Relaxed structures: Sc3RhCu2

Films of Sc3RhCu2 with (10-10) faces were cut to different thicknesses. Each has the bulk's composition, and bare surfaces. Indices refer to the conventional cell of the ordered crystal (P-3m1). On the cubic axes of the simpler crystal in which Cu and Rh aren't told apart, (10-10) is of the type {211}. The in-plane lattice was held at the bulk's, and all atoms relaxed.

Sc3RhCu2 (P-3m1), relaxed in PBEsol:
{"group": "P-3m1", "cell": {"a": 4.53, "c": 11.098}, "sites": [["Cu", "1a", 0, 0, 0], ["Cu", "1b", 0, 0, 0.5], ["Cu", "2d", "1/3", "2/3", 0.3343], ["Rh", "2d", "1/3", "2/3", 0.8341], ["Sc", "2c", 0, 0, 0.2484], ["Sc", "2d", "1/3", "2/3", 0.0835], ["Sc", "2d", "1/3", "2/3", 0.5854]]}

The (10-10) surface of Sc3RhCu2 (P-3m1), 3.9 Å film, relaxed in r2SCAN:
12
Lattice="4.565 0 0 0 11.1966 0 0 0 15.6154" pbc="T T F"
Sc 0 0.657 6.327
Cu 0 3.876 6.615
Sc 0 6.577 6.566
Rh 0 9.348 7.185
Sc 2.283 2.8 7.549
Cu 2.283 0 7.808
Cu 2.283 5.598 7.808
Sc 2.283 8.396 8.067
Rh 0 1.849 8.43
Sc 0 4.619 9.049
Cu 0 7.321 9
Sc 0 10.54 9.289

The (10-10) surface of Sc3RhCu2 (P-3m1), 3.9 Å film, relaxed in PBEsol:
12
Lattice="4.5296 0 0 0 11.0977 0 0 0 15.6154" pbc="T T F"
Sc 0 0.657 6.335
Cu 0 3.849 6.633
Sc 0 6.528 6.562
Rh 0 9.269 7.172
Sc 2.265 2.774 7.558
Cu 2.265 0 7.808
Cu 2.265 5.549 7.808
Sc 2.265 8.323 8.057
Rh 0 1.828 8.443
Cu 0 7.249 8.983
Sc 0 4.57 9.053
Sc 0 10.44 9.281

The (10-10) surface of Sc3RhCu2 (P-3m1), 7.8 Å film, relaxed in r2SCAN:
24
Lattice="4.565 0 0 0 11.1966 0 0 0 19.5385" pbc="T T F"
Sc 0 0.767 6.512
Sc 0 6.544 6.52
Cu 0 3.732 6.676
Rh 0 9.216 6.852
Sc 2.283 2.825 7.719
Cu 2.283 0.067 7.808
Cu 2.283 5.631 7.802
Sc 2.283 8.477 7.811
Rh 0 1.823 8.947
Sc 0 4.636 9.121
Cu 0 7.413 9.106
Sc 0 10.219 9.192
Sc 2.283 0.977 10.347
Cu 2.283 3.783 10.433
Sc 2.283 6.561 10.418
Rh 2.283 9.373 10.591
Sc 0 2.719 11.728
Cu 0 5.566 11.736
Cu 0 11.13 11.731
Sc 0 8.372 11.82
Rh 2.283 1.98 12.687
Cu 2.283 7.464 12.862
Sc 2.283 4.653 13.019
Sc 2.283 10.429 13.027

The (10-10) surface of Sc3RhCu2 (P-3m1), 7.8 Å film, relaxed in PBEsol:
24
Lattice="4.5296 0 0 0 11.0977 0 0 0 19.5385" pbc="T T F"
Sc 0 0.764 6.525
Sc 0 6.502 6.537
Cu 0 3.713 6.696
Rh 0 9.154 6.887
Sc 2.265 2.79 7.73
Cu 2.265 0.045 7.805
Cu 2.265 5.574 7.817
Sc 2.265 8.391 7.841
Rh 0 1.811 8.945
Sc 0 4.598 9.119
Cu 0 7.349 9.115
Sc 0 10.137 9.206
Sc 2.265 0.96 10.333
Cu 2.265 3.748 10.423
Sc 2.265 6.499 10.419
Rh 2.265 9.287 10.593
Sc 0 2.707 11.697
Cu 0 5.523 11.722
Cu 0 11.053 11.734
Sc 0 8.307 11.808
Rh 2.265 1.944 12.652
Cu 2.265 7.384 12.842
Sc 2.265 4.596 13.001
Sc 2.265 10.334 13.013

The (10-10) surface of Sc3RhCu2 (P-3m1), 11.8 Å film, relaxed in r2SCAN:
36
Lattice="4.565 0 0 0 11.1966 0 0 0 23.4616" pbc="T T F"
Sc 0 0.792 6.523
Sc 0 6.553 6.473
Cu 0 3.74 6.678
Rh 0 9.222 6.806
Sc 2.283 2.828 7.735
Cu 2.283 0.114 7.848
Cu 2.283 5.66 7.776
Sc 2.283 8.491 7.757
Rh 0 1.843 9.01
Cu 0 7.401 9.049
Sc 0 4.67 9.098
Sc 0 10.239 9.146
Sc 2.283 0.952 10.401
Cu 2.283 3.732 10.382
Sc 2.283 6.578 10.409
Rh 2.283 9.354 10.478
Cu 0 0 11.731
Sc 0 2.789 11.708
Cu 0 5.598 11.731
Sc 0 8.407 11.753
Rh 2.283 1.842 12.984
Sc 2.283 4.618 13.053
Cu 2.283 7.464 13.079
Sc 2.283 10.245 13.061
Sc 0 0.957 14.316
Cu 0 3.795 14.412
Sc 0 6.526 14.363
Rh 0 9.354 14.452
Cu 2.283 11.082 15.614
Sc 2.283 2.705 15.705
Cu 2.283 5.537 15.685
Sc 2.283 8.368 15.726
Rh 0 1.974 16.655
Cu 0 7.457 16.783
Sc 0 10.405 16.939
Sc 0 4.644 16.989

The (10-10) surface of Sc3RhCu2 (P-3m1), 11.8 Å film, relaxed in PBEsol:
36
Lattice="4.5296 0 0 0 11.0977 0 0 0 23.4616" pbc="T T F"
Sc 0 6.503 6.503
Sc 0 0.789 6.553
Cu 0 3.716 6.714
Rh 0 9.157 6.849
Sc 2.265 2.801 7.762
Cu 2.265 5.608 7.808
Sc 2.265 8.409 7.792
Cu 2.265 0.098 7.871
Rh 0 1.826 9.024
Sc 0 4.63 9.117
Cu 0 7.337 9.067
Sc 0 10.152 9.169
Sc 2.265 0.943 10.408
Cu 2.265 3.705 10.392
Sc 2.265 6.521 10.422
Rh 2.265 9.27 10.492
Cu 0 0 11.731
Sc 0 2.763 11.707
Cu 0 5.549 11.731
Sc 0 8.334 11.755
Rh 2.265 1.827 12.97
Sc 2.265 4.577 13.04
Cu 2.265 7.392 13.069
Sc 2.265 10.154 13.054
Sc 0 0.945 14.293
Sc 0 6.468 14.345
Cu 0 3.761 14.395
Rh 0 9.271 14.438
Cu 2.265 11 15.591
Sc 2.265 2.689 15.669
Cu 2.265 5.489 15.653
Sc 2.265 8.296 15.699
Rh 0 1.941 16.613
Cu 0 7.382 16.747
Sc 0 10.309 16.908
Sc 0 4.595 16.958
